Crystal record: Sr2TlInBr6 (R3)

The starting structure is a calculated one from the Alexandria database (agm004956038).

Our DFT code relaxed the cell in r2SCAN, with our DFT code's soft PAW datasets, plane waves to 500 eV, Gaussian smearing of 0.02 eV. That geometry also served for G0W0@PBE (VASP). A copy was also relaxed with PBEsol (our DFT code).

Computing times, on virtual CPUs of a shared AMD EPYC server
Method | k-points | One run
r2SCAN (our DFT code) | 4×4×4 | 73 s on 1 CPU
PBEsol (our DFT code) | 4×4×4 | 34 s on 1 CPU
r2SCAN (our DFT code, second run) | 4×4×4 | 42 s on 1 CPU
rMGGAC (VASP) | 4×4×4 | not given
DSH (VASP) | 2×2×2 | not given
HSE06 (our DFT code) | 2×2×2 | 34 s on 1 CPU
G0W0@PBE (VASP) | 2×2×2 | not given
evGW0@r2SCAN (VASP) | 2×2×2 | not given
G0W0+BSE (VASP) | 3×3×3 | not given
One run is the wall time to compute the 10-atom cell from scratch, at fixed geometry with those k-points, plus any analysis of its bands, orbitals and charges, which differs between methods. One run of DSH (VASP) leaves out the run for its permittivity. The time of a method with +BSE in its name includes its semilocal bands and screening, but not the run whose gap it borrows.

The G0W0@PBE gap is rough, as its basis and k-mesh aren't fully converged. Spin-orbit coupling is left out of the properties listed below, though the crystal holds Tl. The formation energy's elemental references include the Br2 molecule.

Band gap (eV): r2SCAN gives 3.95, G0W0@PBE gives 5.33, PBEsol gives 3.45
Formation energy (eV/atom): r2SCAN gives −1.882, PBEsol gives −1.664
Volume per atom (Å³): r2SCAN gives 39.13, PBEsol gives 37.55
Mean static permittivity: r2SCAN gives 11.3, PBEsol gives 10.1
Bulk modulus (GPa): PBEsol gives 19
Harmonic-mean electron mass (m_e): r2SCAN gives 1.094, PBEsol gives 1.120

In r2SCAN the gap is nearly direct; the valence edge is mainly Br p and In s. The self-consistent evGW0@r2SCAN in the program VASP gives a band gap of 5.72 eV. Excitons were added by the Bethe-Salpeter equation (G0W0+BSE, in VASP), on PBEsol bands moved rigidly to the gap of G0W0@PBE. The equation's k-mesh and limited bands can put its refractive index 5% off, or 10% near the absorption edge. Too narrow a borrowed gap puts the excitons too low by as much, and an index too high. In G0W0+BSE, the mean refractive index at 589 nm is 2.03.

At 0 K, r2SCAN finds no imaginary vibration at the zone centre.

data_Sr2TlInBr6
_symmetry_space_group_name_H-M 'R3'
_symmetry_Int_Tables_number 146
_cell_length_a 8.148
_cell_length_b 8.148
_cell_length_c 20.415
_cell_angle_alpha 90
_cell_angle_beta 90
_cell_angle_gamma 120
loop_
_atom_site_label
_atom_site_fract_x
_atom_site_fract_y
_atom_site_fract_z
Br1 0.3125 0.263 0.1154
Br2 0.0713 0.3578 0.2804
Sr1 0 0 0.2101
Sr2 0 0 0.7106
In1 0 0 0.4999
Tl1 0 0 0.9981